Relaxed structures: Mo2SSe3

One point defect at a time was put into Mo2SSe3: S vacancy; S-on-Mo antisite (next to 3 S and 3 Se). The perfect cell has 24 atoms. Its lattice was held, and the atoms relaxed.

A neutral S-on-Mo antisite (next to 3 S and 3 Se) in Mo2SSe3 (P3m1), 24-atom cell, spin-polarized, relaxed in PBE+D3(BJ) (VASP):
{"group": "P3m1", "cell": {"a": 6.489, "c": 12.559}, "sites": [["Mo", "1b", "1/3", "2/3", 0.2465], ["Mo", "3d", 0.3338, 0.1669, 0.2463], ["Mo", "3d", 0.5012, 0.0025, 0.7506], ["S", "1a", 0, 0, 0.8187], ["S", "1b", "1/3", "2/3", 0.8688], ["S", "3d", 0.3524, 0.1762, 0.8805], ["Se", "1a", 0, 0, 0.1121], ["Se", "1a", 0, 0, 0.3802], ["Se", "1b", "1/3", "2/3", 0.6175], ["Se", "3d", 0.0007, 0.5003, 0.1122], ["Se", "3d", 0.3359, 0.168, 0.6149], ["Se", "3d", 0.5, 0, 0.3809]]}
